Relaxed structures: In3Ga4AlP8

Shear strain was applied to In3Ga4AlP8 between [100] and [010]. The strain is the decrease of the right angle between them, in hundredths of a radian. Indices refer to the conventional cell of the ordered crystal (Pm). Only the atoms relaxed in the strained cells.

In3Ga4AlP8 (Pm), +2.25% shear strain between [100] and [010], relaxed in r2SCAN (VASP):
16
Lattice="7.9651 0.0896 -0.0056 0.0447 3.9704 0 -0.0215 -0.0002 11.2533" pbc="T T T"
In 7.948 0.092 -0.006
Ga 4.021 4.013 0.007
P 2.078 0.028 1.365
P 5.916 4.033 1.488
In 2.027 2.012 2.87
Ga 5.943 2.049 2.866
P 4.071 2.035 4.324
P 7.891 2.07 4.277
Ga 3.981 0.048 5.629
Al 0.036 3.967 5.618
P 6.007 4.036 6.879
P 2.004 0.024 6.999
Ga 2.046 2.009 8.389
In 5.944 2.05 8.393
P 0.101 1.988 9.725
P 3.914 2.026 9.904

In3Ga4AlP8 (Pm), +2.25% shear strain between [100] and [010], relaxed in PBEsol (VASP):
16
Lattice="7.9432 0.0894 -0.0001 0.0445 3.9603 0 -0.0137 -0.0002 11.2147" pbc="T T T"
In 7.925 0.091 0.001
Ga 4.013 4.004 0.007
P 2.073 0.028 1.361
P 5.9 4.023 1.486
In 2.024 2.007 2.862
Ga 5.929 2.044 2.857
P 4.063 2.028 4.312
P 7.87 2.065 4.262
Ga 3.971 0.047 5.612
Al 0.045 3.957 5.6
P 5.991 4.025 6.861
P 2.006 0.024 6.982
Ga 2.048 2.004 8.363
In 5.933 2.044 8.37
P 0.106 1.983 9.693
P 3.909 2.022 9.874

In3Ga4AlP8 (Pm), +4.5% shear strain between [100] and [010], relaxed in r2SCAN (VASP):
16
Lattice="7.9651 0.1792 -0.0056 0.0893 3.9704 -0.0001 -0.0215 -0.0003 11.2533" pbc="T T T"
In 7.948 0.184 -0.006
Ga 4.065 4.055 0.006
P 2.078 0.055 1.366
P 5.96 4.095 1.488
In 2.049 2.039 2.871
Ga 5.964 2.113 2.866
P 4.093 2.084 4.324
P 7.913 2.155 4.276
Ga 3.982 0.096 5.629
Al 0.081 3.963 5.618
P 6.052 4.101 6.879
P 2.004 0.047 6.999
Ga 2.069 2.033 8.389
In 5.968 2.115 8.394
P 0.124 1.992 9.725
P 3.936 2.066 9.904

In3Ga4AlP8 (Pm), +4.5% shear strain between [100] and [010], relaxed in PBEsol (VASP):
16
Lattice="7.9432 0.1787 -0.0001 0.0891 3.9603 0 -0.0137 -0.0003 11.2147" pbc="T T T"
In 7.925 0.183 0.001
Ga 4.058 4.047 0.007
P 2.073 0.056 1.362
P 5.944 4.085 1.486
In 2.047 2.035 2.863
Ga 5.951 2.107 2.856
P 4.085 2.077 4.312
P 7.892 2.15 4.262
Ga 3.971 0.094 5.612
Al 0.089 3.953 5.6
P 6.036 4.089 6.861
P 2.006 0.048 6.981
Ga 2.07 2.029 8.362
In 5.955 2.109 8.371
P 0.128 1.986 9.693
P 3.931 2.063 9.874

In3Ga4AlP8 (Pm), +6.75% shear strain between [100] and [010], relaxed in r2SCAN (VASP):
16
Lattice="7.9651 0.2688 -0.0056 0.134 3.9704 -0.0001 -0.0215 -0.0005 11.2533" pbc="T T T"
In 7.949 0.276 -0.005
Ga 4.11 4.099 0.006
P 2.079 0.083 1.366
P 6.004 4.158 1.487
In 2.072 2.066 2.871
Ga 5.987 2.177 2.865
P 4.116 2.132 4.324
P 7.936 2.24 4.276
Ga 3.981 0.142 5.629
Al 0.125 3.96 5.618
P 6.097 4.166 6.88
P 2.003 0.071 6.999
Ga 2.091 2.057 8.389
In 5.99 2.18 8.394
P 0.146 1.996 9.726
P 3.958 2.108 9.903

In3Ga4AlP8 (Pm), +6.75% shear strain between [100] and [010], relaxed in PBEsol (VASP):
16
Lattice="7.9432 0.2681 -0.0001 0.1336 3.9603 0 -0.0137 -0.0005 11.2147" pbc="T T T"
In 7.926 0.274 0.002
Ga 4.102 4.09 0.006
P 2.073 0.084 1.362
P 5.988 4.148 1.485
In 2.069 2.063 2.863
Ga 5.974 2.171 2.856
P 4.108 2.125 4.312
P 7.914 2.235 4.261
Ga 3.972 0.141 5.612
Al 0.134 3.95 5.599
P 6.081 4.153 6.862
P 2.005 0.072 6.981
Ga 2.092 2.053 8.362
In 5.978 2.173 8.372
P 0.15 1.989 9.693
P 3.952 2.105 9.874
